Computed properties of Mg5SSe3Te (R3m)

This crystal was derived from Zn5SSe3Te (R3m; itself made from ZnSe by substitution) by replacing Zn by Mg.

Method
We optimised the atoms and lattice with plane-wave r2SCAN, keeping the symmetry. We then ran the hybrid HSE06 on the result. For comparison we relaxed it with PBEsol and the machine-learned potential SevenNet-l3i5.

Computing times, on virtual CPUs of a shared AMD EPYC server
Method | k-points | One run
r2SCAN | 9×9×9 | 2.3 min on 2 CPUs
PBEsol | 9×9×9 | 3.3 min on 1 CPU
r2SCAN+rVV10 | 9×9×9 | 72 s on 2 CPUs
HSE06 | 5×5×5 | 45 s on 6 CPUs
SevenNet-l3i5 | n/a | under 1 s on 1 CPU
One run is the wall time to compute the 10-atom cell from scratch, at fixed geometry with those k-points, plus any analysis of its bands, orbitals and charges, which differs between methods.

Spin-orbit coupling is left out of the properties listed below, though the crystal holds Te. The formation energy's elemental references include the S8 molecule.

Structure
Trigonal, R3m (No. 160, hexagonal axes), with a = 4.232 Å, c = 52.025 Å
S 3a (0, 0, 0.1465)
Mg 3a (0, 0, 0.0020), 3a (0, 0, 0.4010), 3a (0, 0, 0.8000), 3a (0, 0, 0.1936), 3a (0, 0, 0.6030)
Se 3a (0, 0, 0.3515), 3a (0, 0, 0.7505), 3a (0, 0, 0.9525)
Te 3a (0, 0, 0.5494)

Stability
At 0 K, r2SCAN finds no imaginary vibration at the zone centre.

Properties
Property | Method and value
Band gap (eV) | r2SCAN gives 2.10, HSE06 gives 2.33, PBEsol gives 1.38
Formation energy (eV/atom) | r2SCAN gives −1.396, PBEsol gives −1.153, SevenNet-l3i5 gives −1.185
Volume per atom (Å³) | r2SCAN gives 26.90, PBEsol gives 26.70, SevenNet-l3i5 gives 27.54
Bulk modulus (GPa) | SevenNet-l3i5 gives 43
Harmonic-mean electron mass (m_e) | r2SCAN gives 0.232
Harmonic-mean hole mass (m_e) | r2SCAN gives 0.52
Highest TO phonon at Γ (cm⁻¹) | r2SCAN gives 380, PBEsol gives 372, SevenNet-l3i5 gives 349

In r2SCAN the gap is direct; the valence edge is mainly Te p.